Relaxed structures: Ta3As

One point defect at a time was put into Ta3As: As vacancy; As interstitial; C interstitial. The perfect cell has 32 atoms. Its lattice was held, and the atoms relaxed.

Ta3As (P1), relaxed in r2SCAN:
32
Lattice="5.1708 -5.1708 -2.5606 -5.1708 -5.1708 2.5606 0 0 -10.2425" pbc="T T T"
As 3.008 -5.436 -11.47
Ta 0.878 -6.172 -10.161
Ta 2.233 -3.202 -10.225
Ta -0.149 -8.849 -9.017
Ta 0.149 -1.493 -9.018
Ta 3.678 -5.319 -8.907
Ta -1.002 -6.049 -7.764
Ta 1.001 -4.294 -7.764
Ta 1.969 -7.404 -7.699
Ta -1.969 -2.937 -7.699
As -0.264 -8.178 -6.454
As 0.265 -2.163 -6.455
As 3.008 -5.436 -6.349
As -3.008 -4.906 -6.349
Ta -2.233 -7.14 -5.104
Ta 2.233 -3.202 -5.104
Ta 0.878 -6.172 -5.039
Ta -0.877 -4.169 -5.039
Ta -0.149 -8.849 -3.896
Ta 0.149 -1.493 -3.897
Ta 3.678 -5.319 -3.786
Ta -3.678 -5.022 -3.785
Ta 1.969 -7.404 -2.578
Ta -1.002 -6.049 -2.643
Ta 1.001 -4.294 -2.642
Ta -1.969 -2.937 -2.578
As -0.264 -8.178 -1.333
As 0.265 -2.163 -1.333
As -3.008 -4.906 -1.227
Ta -2.233 -7.14 0.017
Ta -0.877 -4.169 0.082
Ta -3.678 -5.022 1.336

Ta3As (P1), relaxed in PBEsol:
32
Lattice="5.1421 -5.1421 -2.5483 -5.1421 -5.1421 2.5483 0 0 -10.193" pbc="T T T"
As 2.991 -5.402 -11.413
Ta 2.219 -3.184 -10.173
Ta 0.873 -6.141 -10.109
Ta -0.152 -8.798 -8.975
Ta 0.152 -1.486 -8.975
Ta 3.656 -5.294 -8.863
Ta 1.958 -7.361 -7.665
Ta -0.999 -6.015 -7.729
Ta 0.998 -4.27 -7.728
Ta -1.958 -2.923 -7.665
As -0.26 -8.133 -6.424
As 0.26 -2.151 -6.425
As 2.991 -5.402 -6.317
As -2.991 -4.882 -6.317
Ta -2.219 -7.1 -5.076
Ta 2.219 -3.184 -5.076
Ta 0.873 -6.141 -5.013
Ta -0.873 -4.143 -5.013
Ta -0.152 -8.798 -3.878
Ta 0.152 -1.486 -3.879
Ta 3.656 -5.294 -3.766
Ta -3.656 -4.99 -3.766
Ta 1.958 -7.361 -2.569
Ta -0.999 -6.015 -2.632
Ta 0.998 -4.27 -2.632
Ta -1.958 -2.923 -2.569
As -0.26 -8.133 -1.328
As 0.26 -2.151 -1.328
As -2.991 -4.882 -1.22
Ta -2.219 -7.1 0.02
Ta -0.873 -4.143 0.084
Ta -3.656 -4.99 1.33

A neutral As vacancy in Ta3As (P1), 32-atom cell, relaxed in r2SCAN:
31
Lattice="5.1708 -5.1708 -2.5606 -5.1708 -5.1708 2.5606 0 0 -10.2425" pbc="T T T"
As 3.027 -5.384 -11.48
Ta 0.9 -6.179 -10.162
Ta 2.249 -3.186 -10.247
Ta 0.079 -8.963 -8.963
Ta 0.128 -1.503 -9.037
Ta 3.693 -5.345 -8.918
Ta -0.966 -6.017 -7.81
Ta 1.067 -4.24 -7.795
Ta 1.951 -7.341 -7.664
Ta -2.05 -3.025 -7.64
As -0.334 -8.153 -6.457
As 0.239 -2.184 -6.467
As 3.01 -5.401 -6.338
Ta -2.334 -6.933 -5.204
Ta -1.098 -4.243 -5.127
Ta 2.228 -3.166 -5.126
Ta 0.841 -6.164 -5.026
Ta -0.161 -8.809 -3.909
Ta 0.127 -1.519 -3.904
Ta 3.712 -5.301 -3.794
Ta -3.683 -4.985 -3.839
Ta 0.994 -4.321 -2.678
Ta 1.993 -7.395 -2.578
Ta -1.034 -6.06 -2.643
Ta -1.975 -2.937 -2.578
As 0.266 -2.191 -1.356
As -0.176 -8.205 -1.311
As -3.054 -4.896 -1.167
Ta -2.189 -7.175 0.014
Ta -0.865 -4.182 0.094
Ta -3.576 -5.156 1.576

A neutral As vacancy in Ta3As (P1), 32-atom cell, relaxed in PBEsol:
31
Lattice="5.1421 -5.1421 -2.5483 -5.1421 -5.1421 2.5483 0 0 -10.193" pbc="T T T"
As 3.006 -5.349 -11.425
Ta 2.237 -3.163 -10.196
Ta 0.895 -6.147 -10.106
Ta 0.131 -1.493 -8.995
Ta 0.074 -8.913 -8.923
Ta 3.669 -5.315 -8.876
Ta -0.97 -5.981 -7.765
Ta 1.059 -4.222 -7.76
Ta 1.941 -7.298 -7.632
Ta -2.034 -3.011 -7.605
As -0.321 -8.11 -6.425
As 0.231 -2.172 -6.436
As 2.995 -5.369 -6.306
Ta -2.313 -6.907 -5.174
Ta -1.091 -4.219 -5.102
Ta 2.215 -3.145 -5.1
Ta 0.838 -6.125 -5
Ta -0.165 -8.758 -3.888
Ta 0.131 -1.512 -3.887
Ta 3.692 -5.271 -3.774
Ta -3.66 -4.962 -3.813
Ta 0.991 -4.294 -2.669
Ta 1.985 -7.354 -2.566
Ta -1.031 -6.024 -2.632
Ta -1.971 -2.925 -2.569
As -0.168 -8.156 -1.303
As 0.254 -2.18 -1.349
As -3.037 -4.875 -1.161
Ta -2.171 -7.135 0.016
Ta -0.861 -4.156 0.096
Ta -3.561 -5.121 1.552

A neutral C interstitial in Ta3As (P1), 32-atom cell, relaxed in r2SCAN:
33
Lattice="5.1708 -5.1708 -2.5606 -5.1708 -5.1708 2.5606 0 0 -10.2425" pbc="T T T"
As 2.931 -5.51 -11.467
Ta 2.071 -3.358 -10.249
Ta 0.809 -6.222 -10.141
Ta 0.134 -1.452 -9.02
Ta -0.3 -8.852 -8.928
Ta 3.636 -5.322 -8.923
Ta -1.066 -6.081 -7.764
Ta 1.901 -7.296 -7.674
Ta 0.989 -4.277 -7.748
Ta -1.992 -2.934 -7.698
C -3.052 -6.485 -7.176
As -0.234 -8.16 -6.371
As 0.215 -2.171 -6.45
As 2.978 -5.406 -6.323
As -3.105 -4.616 -6.192
Ta -2.303 -7.051 -5.173
Ta 2.199 -3.186 -5.108
Ta 0.839 -6.144 -5.026
Ta -0.904 -4.14 -5.003
Ta -0.217 -8.859 -3.865
Ta 0.086 -1.504 -3.889
Ta 3.63 -5.33 -3.758
Ta -3.713 -5.065 -3.723
Ta 1.899 -7.451 -2.58
Ta -1.057 -6.07 -2.62
Ta 0.944 -4.332 -2.621
Ta -2.078 -2.971 -2.586
As 0.099 -2.23 -1.363
As -0.306 -8.213 -1.299
As -3.081 -4.92 -1.161
Ta -2.324 -7.195 -0.018
Ta -0.934 -4.221 0.132
Ta -3.713 -5.105 1.446

A neutral C interstitial in Ta3As (P1), 32-atom cell, relaxed in PBEsol:
33
Lattice="5.1421 -5.1421 -2.5483 -5.1421 -5.1421 2.5483 0 0 -10.193" pbc="T T T"
As 2.916 -5.48 -11.409
Ta 2.068 -3.343 -10.196
Ta 0.803 -6.189 -10.09
Ta 0.134 -1.445 -8.976
Ta -0.301 -8.8 -8.894
Ta 3.616 -5.301 -8.872
Ta -1.055 -6.045 -7.727
Ta 0.988 -4.256 -7.712
Ta -1.981 -2.919 -7.666
Ta 1.887 -7.259 -7.639
C -3.036 -6.445 -7.15
As 0.21 -2.162 -6.418
As -0.237 -8.124 -6.348
As 2.959 -5.376 -6.289
As -3.089 -4.595 -6.162
Ta -2.287 -7.014 -5.15
Ta 2.184 -3.166 -5.079
Ta 0.831 -6.116 -4.999
Ta -0.898 -4.116 -4.976
Ta 0.088 -1.498 -3.866
Ta -0.221 -8.806 -3.847
Ta 3.606 -5.304 -3.741
Ta -3.694 -5.035 -3.703
Ta 1.887 -7.407 -2.572
Ta -1.055 -6.034 -2.608
Ta 0.944 -4.306 -2.611
Ta -2.063 -2.956 -2.574
As 0.105 -2.213 -1.35
As -0.305 -8.165 -1.296
As -3.065 -4.895 -1.154
Ta -2.307 -7.15 -0.009
Ta -0.927 -4.192 0.131
Ta -3.695 -5.062 1.438
